Monoclinic Hf4GeSiN8 from first principles

This crystal was modelled from Ge5SiN8 (R-3m; itself made from Ge3N4 by substitution) by replacing 80% of the Ge by Hf in an ordered pattern.

PBEsol: plane-wave DFT (VASP), gave the structure
HSE06@PBE: hybrid DFT (GPAW), at the PBEsol geometry
SevenNet-l3i5: machine-learned potential, relaxed for itself

Computing times, on virtual CPUs of a shared server
Method | k-points | One run
PBEsol (VASP) | 6×6×6 | not given
HSE06@PBE (GPAW) | 3×3×3 | 5.6 min on 4 CPUs
SevenNet-l3i5 | n/a | 1.3 s on 1 CPU
One run is the wall time to compute the 14-atom cell from scratch, at fixed geometry with those k-points, plus any analysis of its bands, orbitals and charges, which differs between methods.

A machine-learned potential finds that this structure, once disturbed, distorts and gains at least 32 meV per atom. The HSE06@PBE k-mesh misses a band edge, which was reached by a step of 0.18 eV along the PBEsol bands.

The crystal is monoclinic (C2/m). Its primitive cell in POSCAR format:
Hf4GeSiN8
1.0
2.9849 -1.7233 4.847
-0.0579 3.6632 4.9591
-3.2014 -1.7815 4.9591
N Si Hf Ge
8 1 4 1
Direct
0.2661 0.2854 0.7071
0.271 0.7355 0.7355
0.7539 0.7372 0.7372
0.7339 0.2929 0.7146
0.2461 0.2628 0.2628
0.2661 0.7071 0.2854
0.7339 0.7146 0.2929
0.729 0.2645 0.2645
0.5 0.5 0.5
0.5 0 0.5
0.5 0.5 0
0.8687 0.8799 0.8799
0.1313 0.1201 0.1201
0 0.5 0.5

Band gap (eV): PBEsol gives 0.86, HSE06@PBE gives 2.00
Formation energy (eV/atom): PBEsol gives −1.214, SevenNet-l3i5 gives −1.134
Volume per atom (Å³): PBEsol gives 11.77, SevenNet-l3i5 gives 12.02
Bulk modulus (GPa): SevenNet-l3i5 gives 200

In PBEsol the gap is indirect; the valence edge is mainly N p.

At 0 K, SevenNet-l3i5 finds no imaginary vibration at the zone centre.